Zr4Cu3Ni5Sn4 (P-43m)

This crystal was derived from ZrPd2Sn (Fm-3m) by replacing 37.5% of the Pd by Ag in an ordered pattern, then replacing Pd by Ni, then replacing Ag by Cu.

Structure relaxed by r2SCAN in our DFT code. Also run on that structure: the hybrid HSE06 (our DFT code). Relaxed separately: PBEsol (our DFT code) and the machine-learned potential PET-OMat-S.

Computing times, on virtual CPUs of a shared AMD EPYC server
Method | k-points | One run
r2SCAN (our DFT code) | 5×5×5 | 76 s on 1 CPU
r2SCAN (GPAW) | 5×5×5 | not given
PBEsol (our DFT code) | 5×5×5 | 45 s on 1 CPU
r2SCAN+rVV10 (our DFT code) | 5×5×5 | 62 s on 1 CPU
HSE06 (our DFT code) | 5×5×5 | 95 s on 8 CPUs
PET-OMat-S | n/a | under 1 s on 1 CPU
One run is the wall time to compute the 16-atom cell from scratch, at fixed geometry with those k-points, plus any analysis of its bands, orbitals and charges, which differs between methods.

The properties listed below are for a state with no moment on Ni. HSE06 tends to make a metal's bands too wide and its moments too large, so a GGA is often nearer to measurement. The density of states is a broadened average over interpolated bands, and can be 20% or more from the value at the Fermi level itself.

data_Zr4Cu3Ni5Sn4
_symmetry_space_group_name_H-M 'P-43m'
_symmetry_Int_Tables_number 215
_cell_length_a 6.312
_cell_length_b 6.312
_cell_length_c 6.312
_cell_angle_alpha 90
_cell_angle_beta 90
_cell_angle_gamma 90
loop_
_atom_site_label
_atom_site_fract_x
_atom_site_fract_y
_atom_site_fract_z
Zr1 0.2479 0.2479 0.7521
Ni1 0 0 0.5
Ni2 0.5 0.5 0.5
Cu1 0 0.5 0.5
Ni3 0 0 0
Sn1 0.2485 0.2485 0.2485

At 0 K, PET-OMat-S finds no imaginary vibration at the zone centre.

Method | Formation energy (eV/atom) | Volume per atom (Å³) | Bulk modulus (GPa) | Density of states within 0.4 eV of E_F (states/eV per atom)
r2SCAN | −0.411 | 15.71 | n/a | 0.33
HSE06 | n/a | n/a | n/a | 0.25
PBEsol | −0.459 | 15.44 | 154 | 0.35
PET-OMat-S | −0.411 | 16.00 | 133 | n/a

It has no band gap in r2SCAN, and the states at the Fermi level are mainly Zr d and Ni d. It has none in HSE06 either. VdW-DF2 in the program VASP disagrees on the volume per atom, giving 17.37 Å³.